Orthorhombic PdPbS from first principles

PdPbS was derived from PdSnS (Pca21) by replacing Sn by Pb.

VASP relaxed the cell in r2SCAN, with PBE PAW potentials (S, Pd, Pb_d), a 450 eV cutoff, Gaussian smearing of 0.1 eV. A copy was also relaxed with PBEsol (VASP), the machine-learned potential PET-OMat-S and BEEF-vdW (VASP).

Computing times, on virtual CPUs of a shared Intel Xeon server
Method | k-points | One run
r2SCAN (VASP) | 5×5×5 | 5 min on 2 CPUs
PBEsol (VASP) | 5×5×5 | 3.1 min on 1 CPU
BEEF-vdW (VASP) | 5×5×5 | 3 min on 2 CPUs
LAK (VASP) | 5×5×5 | 7.5 min on 2 CPUs
HSE06 (VASP) | 3×3×3 | 7.4 min on 16 CPUs
HSE03 (VASP) | 3×3×3 | 6.3 min on 16 CPUs
PET-OMat-S | n/a | under 1 s on 1 CPU
One run is the wall time to compute the 12-atom cell from scratch, at fixed geometry with those k-points, plus any analysis of its bands, orbitals and charges, which differs between methods.

The formation energy's elemental references include the S8 molecule. BEEF-vdW is a GGA with nonlocal correlation for dispersion forces, fitted with surface chemistry in mind. The density of states is a broadened average over interpolated bands, and can be 20% or more from the value at the Fermi level itself.

Property | r2SCAN | PBEsol | PET-OMat-S | BEEF-vdW
Formation energy (eV/atom) | −0.423 | −0.377 | −0.315 | −0.321
Volume per atom (Å³) | 20.81 | 20.14 | 21.28 | 22.05
Bulk modulus (GPa) | 92 | 99 | 79 | n/a
Density of states within 0.4 eV of E_F (states/eV per atom) | 0.26 | 0.29 | n/a | 0.36
Shear modulus (GPa) | 35 | 34 | 21 | n/a
Debye temperature from elasticity (K) | 236 | 233 | 186 | n/a
Highest phonon at Γ (cm⁻¹) | n/a | 306 | 271 | n/a

It has no band gap in r2SCAN, and the states at the Fermi level are mainly Pd d and S p.

At 0 K, PBEsol finds no imaginary vibration at the zone centre.

{"space_group": "Pca21 (No. 29)", "abc_angstrom": [6.339, 6.194, 6.36], "angles": [90, 90, 90], "sites": [["S", "4a", 0.8745, 0.1295, 0.1353], ["Pd", "4a", 0.9781, 0.2202, 0.4993], ["Pb", "4a", 0.3742, 0.3584, 0.3807]]}